Relaxed structures: Mg2CdZnTe2Se2

In Mg2CdZnTe2Se2, every Mg atom was replaced by Be or Ca. Each began in the structure of Mg2CdZnTe2Se2, and the atoms and the lattice relaxed within its symmetry.

Mg2CdZnTe2Se2 (Pmm2), relaxed in r2SCAN+SOC:
{"group": "Pmm2", "cell": {"a": 4.343, "b": 8.78, "c": 6.133}, "sites": [["Cd", "1b", 0, 0.5, 0.9831], ["Mg", "2h", 0.5, 0.2425, 0.524], ["Se", "1c", 0.5, 0, 0.7678], ["Se", "1d", 0.5, 0.5, 0.7285], ["Te", "2g", 0, 0.2383, 0.244], ["Zn", "1a", 0, 0, 0.9846]]}

Be2CdZnTe2Se2 (Pmm2), relaxed in PBEsol:
{"group": "Pmm2", "cell": {"a": 4.037, "b": 8.002, "c": 5.801}, "sites": [["Be", "2h", 0.5, 0.2438, 0.5181], ["Cd", "1b", 0, 0.5, 0.9807], ["Se", "1c", 0.5, 0, 0.7357], ["Se", "1d", 0.5, 0.5, 0.6971], ["Te", "2g", 0, 0.2385, 0.2847], ["Zn", "1a", 0, 0, 0.9809]]}

Ca2CdZnTe2Se2 (Pmm2), relaxed in PBEsol:
{"group": "Pmm2", "cell": {"a": 4.369, "b": 9.15, "c": 6.564}, "sites": [["Ca", "2h", 0.5, 0.2434, 0.5276], ["Cd", "1b", 0, 0.5, 0.9901], ["Se", "1c", 0.5, 0, 0.7885], ["Se", "1d", 0.5, 0.5, 0.7565], ["Te", "2g", 0, 0.2377, 0.2123], ["Zn", "1a", 0, 0, 0.985]]}

Ca2CdZnTe2Se2 (Pmm2), relaxed in r2SCAN+SOC:
{"group": "Pmm2", "cell": {"a": 4.43, "b": 9.239, "c": 6.594}, "sites": [["Ca", "2h", 0.5, 0.2432, 0.5275], ["Cd", "1b", 0, 0.5, 0.989], ["Se", "1c", 0.5, 0, 0.7886], ["Se", "1d", 0.5, 0.5, 0.7555], ["Te", "2g", 0, 0.2377, 0.213], ["Zn", "1a", 0, 0, 0.9858]]}
